Relaxed structures: LaIrCoP2

One point defect at a time was put into LaIrCoP2: Ir-on-La antisite; C interstitial. The perfect cell has 25 atoms. Its lattice was held, and the atoms relaxed.

LaIrCoP2 (I-4m2), relaxed in PBEsol:
{"group": "I-4m2", "cell": {"a": 3.781, "c": 11.545}, "sites": [["Co", "2d", 0, 0.5, 0.75], ["Ir", "2c", 0, 0.5, 0.25], ["La", "2a", 0, 0, 0], ["P", "4e", 0, 0, 0.3619]]}

A neutral Ir-on-La antisite in LaIrCoP2 (I-4m2), 25-atom cell, relaxed in r2SCAN:
25
Lattice="-1.8988 5.6965 -5.911 5.6965 1.8988 -5.911 1.8988 -5.6965 -5.911" pbc="T T T"
Co 3.892 1.893 -14.83
Ir 5.737 -0.054 -14.687
La 3.638 0.082 -11.819
La 3.829 4.063 -11.815
P 2.056 5.791 -10.273
P 5.786 -1.889 -10.205
P 1.906 -1.865 -10.083
P 2.016 1.905 -10.05
Ir 3.889 -1.931 -8.953
Co 5.768 -0.026 -8.918
Ir 0.07 1.878 -8.868
Co 1.968 -0.035 -8.783
Ir 3.901 1.852 -8.755
Co 2.001 3.749 -8.757
P 3.867 -3.851 -7.698
P 0.039 3.828 -7.679
P 3.853 -0.088 -7.552
P 0.018 -0.02 -7.577
P 3.887 3.748 -7.511
La 2.027 -2.118 -5.928
La 1.673 1.894 -5.937
Ir 4.337 2.155 -5.806
P 0.01 -0.026 -4.246
Ir 2.017 -0.032 -3.126
Co 0.073 1.877 -3.003

A neutral Ir-on-La antisite in LaIrCoP2 (I-4m2), 25-atom cell, relaxed in PBEsol:
25
Lattice="-1.8905 5.6714 -5.7724 5.6714 1.8905 -5.7724 1.8905 -5.6714 -5.7724" pbc="T T T"
Co 3.87 1.888 -14.494
Ir 5.715 -0.022 -14.397
La 3.694 0.052 -11.538
La 3.808 3.947 -11.533
P 5.743 -1.898 -10.05
P 1.999 5.698 -10.04
P 1.926 -1.844 -9.875
P 2.006 1.885 -9.852
Ir 3.888 -1.887 -8.717
Co 5.735 -0.01 -8.694
Ir 0.052 1.874 -8.693
Co 1.97 -0.013 -8.553
Ir 3.884 1.884 -8.556
Co 1.975 3.76 -8.584
P 3.869 -3.803 -7.472
P 0.025 3.799 -7.466
P 0.013 -0.009 -7.376
P 3.855 -0.028 -7.3
P 3.835 3.784 -7.289
La 2.005 -2.078 -5.792
La 1.663 1.911 -5.792
Ir 4.348 1.931 -5.715
P 0.017 -0.023 -4.175
Ir 1.986 -0.013 -3.007
Co 0.074 1.894 -2.909

A neutral C interstitial in LaIrCoP2 (I-4m2), 25-atom cell, relaxed in r2SCAN:
{"group": "I-4", "cell": {"a": 8.492, "c": 11.822}, "sites": [["C", "2c", 0, 0.5, 0.25], ["Co", "2b", 0, 0, 0.5], ["Co", "8g", 0.0994, 0.7, 0.0005], ["Ir", "2a", 0, 0, 0], ["Ir", "8g", 0.1001, 0.7013, 0.4984], ["La", "2d", 0, 0.5, 0.75], ["La", "8g", 0.1004, 0.1997, 0.2498], ["P", "4f", 0, 0.5, 0.1049], ["P", "8g", 0.0997, 0.2019, 0.6096], ["P", "8g", 0.102, 0.2001, 0.8918]]}

A neutral C interstitial in LaIrCoP2 (I-4m2), 25-atom cell, relaxed in PBEsol:
{"group": "I-4", "cell": {"a": 8.454, "c": 11.545}, "sites": [["C", "2c", 0, 0.5, 0.25], ["Co", "2b", 0, 0, 0.5], ["Co", "8g", 0.0991, 0.7003, 0.9982], ["Ir", "2a", 0, 0, 0], ["Ir", "8g", 0.1007, 0.7028, 0.5008], ["La", "2d", 0, 0.5, 0.75], ["La", "8g", 0.0992, 0.2013, 0.2494], ["P", "4f", 0, 0.5, 0.1023], ["P", "8g", 0.1006, 0.2007, 0.6135], ["P", "8g", 0.1028, 0.1987, 0.8881]]}
